Relaxed structures: InGaNSb

A uniaxial stress strained InGaNSb along [0001]. Positive strain is tensile. Indices refer to the conventional cell of the ordered crystal (R3m). The atoms and the rest of the lattice relaxed, so that the only stress is the imposed one.

InGaNSb (R3m), -0.8% uniaxial strain along [0001], relaxed in PBEsol (VASP):
{"group": "R3m", "cell": {"a": 3.886, "c": 19.612}, "sites": [["Ga", "3a", 0, 0, 0.4776], ["In", "3a", 0, 0, 0.019], ["N", "3a", 0, 0, 0.3794], ["Sb", "3a", 0, 0, 0.874]]}

InGaNSb (R3m), -1.6% uniaxial strain along [0001], relaxed in PBEsol (VASP):
{"group": "R3m", "cell": {"a": 3.895, "c": 19.454}, "sites": [["Ga", "3a", 0, 0, 0.478], ["In", "3a", 0, 0, 0.0191], ["N", "3a", 0, 0, 0.3791], ["Sb", "3a", 0, 0, 0.8738]]}

InGaNSb (R3m), -2.4% uniaxial strain along [0001], relaxed in PBEsol (VASP):
{"group": "R3m", "cell": {"a": 3.904, "c": 19.296}, "sites": [["Ga", "3a", 0, 0, 0.5217], ["In", "3a", 0, 0, 0.9807], ["N", "3a", 0, 0, 0.6212], ["Sb", "3a", 0, 0, 0.1264]]}

InGaNSb (R3m), -2.4% uniaxial strain along [0001], other dimensions held, relaxed in PBEsol (VASP):
{"group": "R3m", "cell": {"a": 3.877, "c": 19.296}, "sites": [["Ga", "3a", 0, 0, 0.4781], ["In", "3a", 0, 0, 0.0192], ["N", "3a", 0, 0, 0.3787], ["Sb", "3a", 0, 0, 0.874]]}
